Tetragonal TiPdNiAu from first principles

The starting structure is a calculated one from the Alexandria database (agm005181355).

How was it computed?
Our DFT code relaxed the cell in r2SCAN, with our DFT code's soft PAW datasets, plane waves to 500 eV, Gaussian smearing of 0.1 eV. A copy was also relaxed with the hybrid HSE06 (our DFT code).

Computing times, on virtual CPUs of a shared AMD EPYC server
Method | k-points | One run
r2SCAN (our DFT code) | 13×13×13 | 89 s on 1 CPU
revTPSS (VASP) | 13×13×13 | not given
HSE06 (our DFT code) | 11×11×11 | 57 s on 8 CPUs
One run is the wall time to compute the 4-atom cell from scratch, at fixed geometry with those k-points, plus any analysis of its bands, orbitals and charges, which differs between methods.

The properties listed below are for a state with no moment on Ni. The plasma energy is the unscreened one, from the bands' slopes on the Fermi surface, which was sampled on a fine grid of its own, and not on the k-mesh. It is not the plasmon's energy, which is shifted by transitions between bands. Among metals that have been measured, Drude fits to optical data mostly come within 10% of such values for simple and noble metals. They are up to about 40% lower for transition metals and their compounds, and lower still for strongly correlated ones. The mean over directions is a root mean square. Spin-orbit coupling can matter with Au: in tests on metals with 5d elements, it lowered the plasma energy by 5% typically and 17% at most. The resistivity is only the part that phonons cause in a perfect, ordered crystal, by the Boltzmann equation with harmonic phonons and no thermal expansion. In tests, half of 74 compounds measured 1.1 to 2 times r2SCAN's value, or 1.2 to 2.1 times PBEsol's, in part from their defects. A quarter measured more, carbides often several times as much, and a few about a third less than was computed. Spin-orbit coupling is left out, and can matter with Au: in tests with Ta, W, Re, Ir and Pt, leaving it out put the resistivity 4 to 36% low. The mean over directions is the inverse of the mean conductivity, and is near a polycrystal's value. HSE06 tends to make a metal's bands too wide and its moments too large, so a GGA is often nearer to measurement.

Where are the atoms?
data_TiPdNiAu
_symmetry_space_group_name_H-M 'I-4m2'
_symmetry_Int_Tables_number 119
_cell_length_a 3.859
_cell_length_b 3.859
_cell_length_c 7.711
_cell_angle_alpha 90
_cell_angle_beta 90
_cell_angle_gamma 90
loop_
_atom_site_label
_atom_site_fract_x
_atom_site_fract_y
_atom_site_fract_z
Ti1 0 0 0
Ni1 0.5 0 0.25
Pd1 0 0.5 0.25
Au1 0 0 0.5

What does the calculation predict?
Property | r2SCAN | HSE06
Formation energy (eV/atom) | −0.462 | −0.480
Volume per atom (Å³) | 14.36 | 14.30
Resistivity from phonons at 300 K (mean over directions), in μΩ cm | 11.1 | n/a
Drude plasma energy (mean over directions), in eV | 4.13 | n/a

It has no band gap in r2SCAN. It has none in HSE06 either. The force field EAM disagrees on the volume per atom, giving 15.39 Å³.

What is known of its stability?
At 0 K, r2SCAN finds no imaginary vibration in a supercell of 500 atoms.